Relaxed structures: C2H3N

Hydrostatic pressure was applied to C2H3N. The atoms and the lattice relaxed at each pressure.

C2H3N (Cmc21), at 4 GPa, relaxed in HSE06+D3 (VASP):
{"group": "Cmc2_1", "cell": {"a": 5.496, "b": 4.899, "c": 7.239}, "sites": [["C", "4a", 0, 0.0546, 0.1284], ["C", "4a", 0, 0.2777, 0.0007], ["H", "4a", 0, 0.1373, 0.5525], ["H", "8b", 0.1614, 0.0666, 0.2151], ["N", "4a", 0, 0.4567, 0.8972]]}

C2H3N (Cmc21), at 4 GPa, relaxed in rVV10 (VASP):
{"group": "Cmc2_1", "cell": {"a": 5.423, "b": 4.871, "c": 7.193}, "sites": [["C", "4a", 0, 0.0506, 0.1286], ["C", "4a", 0, 0.2772, 0.0002], ["H", "4a", 0, 0.1434, 0.5512], ["H", "8b", 0.1646, 0.0613, 0.2166], ["N", "4a", 0, 0.46, 0.8957]]}

C2H3N (Cmc21), at 4 GPa, relaxed in r2SCAN+D3(BJ) (our DFT code):
{"group": "Cmc2_1", "cell": {"a": 5.413, "b": 4.857, "c": 7.192}, "sites": [["C", "4a", 0, 0.0516, 0.1285], ["C", "4a", 0, 0.2766, 0.0002], ["H", "4a", 0, 0.142, 0.5521], ["H", "8b", 0.1639, 0.0634, 0.2158], ["N", "4a", 0, 0.4578, 0.8965]]}

C2H3N (Cmc21), at 6 GPa, relaxed in HSE06+D3 (VASP):
{"group": "Cmc2_1", "cell": {"a": 5.37, "b": 4.819, "c": 7.109}, "sites": [["C", "4a", 0, 0.0507, 0.1289], ["C", "4a", 0, 0.2779, 0], ["H", "4a", 0, 0.1434, 0.5508], ["H", "8b", 0.1651, 0.0625, 0.217], ["N", "4a", 0, 0.4607, 0.8953]]}

C2H3N (Cmc21), at 6 GPa, relaxed in rVV10 (VASP):
{"group": "Cmc2_1", "cell": {"a": 5.317, "b": 4.8, "c": 7.094}, "sites": [["C", "4a", 0, 0.0473, 0.1289], ["C", "4a", 0, 0.277, 0.9996], ["H", "4a", 0, 0.149, 0.5501], ["H", "8b", 0.1678, 0.058, 0.2181], ["N", "4a", 0, 0.463, 0.8941]]}

C2H3N (Cmc21), at 6 GPa, relaxed in r2SCAN+D3(BJ) (our DFT code):
{"group": "Cmc2_1", "cell": {"a": 5.301, "b": 4.784, "c": 7.08}, "sites": [["C", "4a", 0, 0.0484, 0.1289], ["C", "4a", 0, 0.2767, 0.9995], ["H", "4a", 0, 0.1475, 0.5508], ["H", "8b", 0.1672, 0.0602, 0.2175], ["N", "4a", 0, 0.4611, 0.8946]]}
